Relaxed structures: Si13C3

The amount of Sb in Si13C3 was varied, by putting it in place of one Si atom (site 11 of 13) in cells of 32 and 16 atoms. In each cell the atoms and the lattice relaxed.

Si13C3 (Pm), relaxed in PBE:
{"group": "Pm", "cell": {"a": 6.183, "b": 3.541, "c": 11.937, "beta": 90.0}, "sites": [["C", "1a", 0.3413, 0, 0.7597], ["C", "1a", 0.6573, 0, 0.5417], ["C", "1b", 0.1811, 0.5, 0.5477], ["Si", "1a", 0.3257, 0, 0.301], ["Si", "1a", 0.334, 0, 0.4972], ["Si", "1a", 0.3343, 0, 0.9237], ["Si", "1a", 0.6378, 0, 0.7035], ["Si", "1a", 0.6456, 0, 0.0303], ["Si", "1a", 0.659, 0, 0.2256], ["Si", "1b", 0.1719, 0.5, 0.2138], ["Si", "1b", 0.1783, 0.5, 0.0151], ["Si", "1b", 0.1999, 0.5, 0.7088], ["Si", "1b", 0.8282, 0.5, 0.499], ["Si", "1b", 0.829, 0.5, 0.9635], ["Si", "1b", 0.8369, 0.5, 0.7714], ["Si", "1b", 0.8397, 0.5, 0.298]]}

Sb substituting for Si (site 11 of 13) in Si13C3 (Pm), 3.85% Sb, relaxed in PBE:
32
Lattice="0 -7.0299 0 6.5163 -3.5149 -0.0553 -0.1081 3.5149 11.8831" pbc="T T T"
Si 5.472 -8.709 0.541
Si 5.472 -5.35 0.541
Si 2.18 -7.03 0.808
Si 2.179 -3.515 0.827
C 2.224 -7.03 2.75
C 2.201 -3.515 2.761
Si 5.501 -8.777 2.869
Si 5.501 -5.282 2.869
Si 1.38 -5.272 3.448
Si 1.38 -1.758 3.448
Si 4.042 -7.03 3.503
Si 4.04 -3.515 3.472
C 1.554 -5.272 5.299
C 1.554 -1.758 5.299
C 4.081 -7.03 5.44
C 4.086 -3.515 5.402
Si 5.03 -5.269 5.804
Si 5.03 -1.761 5.804
Si 2.2 -3.515 5.906
Si 2.185 0 5.896
Si 5.398 -5.173 8.186
Si 5.398 -1.857 8.186
Si 1.861 0 8.232
Si 2.087 -3.515 8.267
Si 4.183 -3.515 9.199
Si 0.952 -1.802 9.273
Sb 4.127 0 9.266
Si 0.952 1.802 9.273
Si 4.101 -3.515 11.544
Si 0.992 -1.754 11.661
Si 0.992 1.754 11.661
Si 4.192 0 11.812

Sb substituting for Si (site 11 of 13) in Si13C3 (Pm), 7.69% Sb, relaxed in PBE:
16
Lattice="0 -3.5154 0 -6.7018 0 0.0582 0.1149 0 -11.8479" pbc="T T T"
Si -0.94 -1.758 -11.131
Si -4.362 0 -10.99
C -4.335 0 -9.063
Si -0.906 -1.758 -8.762
Si -5.134 -1.758 -8.346
Si -2.517 0 -8.32
C -4.89 -1.758 -6.529
C -2.475 0 -6.389
Si -1.494 -1.758 -6.188
Si -4.332 0 -5.937
Si -0.909 -1.758 -3.81
Si -4.596 0 -3.583
Sb -2.269 0 -2.59
Si -5.615 -1.758 -2.535
Si -5.612 -1.758 -0.139
Si -2.308 0 -0.009
